Relaxed structures: In5GaAsP2Sb3

Shear strain was applied to In5GaAsP2Sb3 between [010] and [001]. The strain is the decrease of the right angle between them, in hundredths of a radian. Indices refer to the conventional cell of the ordered crystal (Pm). Only the atoms relaxed in the strained cells.

In5GaAsP2Sb3 (Pm), +1.8% shear strain between [010] and [001], relaxed in PBEsol (Quantum ESPRESSO):
12
Lattice="-0.0001 -0.0092 7.575 4.3433 0.0391 0 0.0963 10.6986 0.0011" pbc="T T T"
In 0.025 2.615 0.04
In 2.273 9.935 1.121
Sb 2.226 7.154 1.157
As 0.033 3.57 2.502
In 0.057 6.229 2.681
In 2.209 2.719 3.712
Sb 2.255 10.643 3.811
P 0.063 7.034 5.173
In 4.429 9.662 5.218
Ga 2.233 6.336 6.206
Sb 2.194 3.715 6.284
P 0.001 0.029 7.552

In5GaAsP2Sb3 (Pm), +3.6% shear strain between [010] and [001], relaxed in PBEsol (Quantum ESPRESSO):
12
Lattice="-0.0002 -0.0092 7.575 4.3433 0.0782 0 0.1926 10.6986 0.0011" pbc="T T T"
In 0.05 2.614 0.04
In 2.374 9.955 1.122
Sb 2.28 7.174 1.157
As 0.065 3.569 2.502
In 0.114 6.229 2.681
In 2.247 2.739 3.712
Sb 2.338 10.663 3.811
P 0.126 7.034 5.173
In 4.516 9.702 5.218
Ga 2.295 6.356 6.206
Sb 2.217 3.735 6.284
P 0.002 0.028 7.552

In5GaAsP2Sb3 (Pm), +5.4% shear strain between [010] and [001], relaxed in PBEsol (Quantum ESPRESSO):
12
Lattice="-0.0003 -0.0092 7.575 4.3433 0.1173 0 0.2889 10.6986 0.0011" pbc="T T T"
In 0.073 2.613 0.04
In 2.476 9.974 1.123
Sb 2.334 7.194 1.157
As 0.102 3.568 2.501
In 0.17 6.228 2.681
In 2.288 2.76 3.712
Sb 2.42 10.685 3.811
P 4.532 7.151 5.172
In 4.6 9.741 5.217
Ga 2.356 6.376 6.206
Sb 2.238 3.756 6.285
P 0.003 0.027 7.552
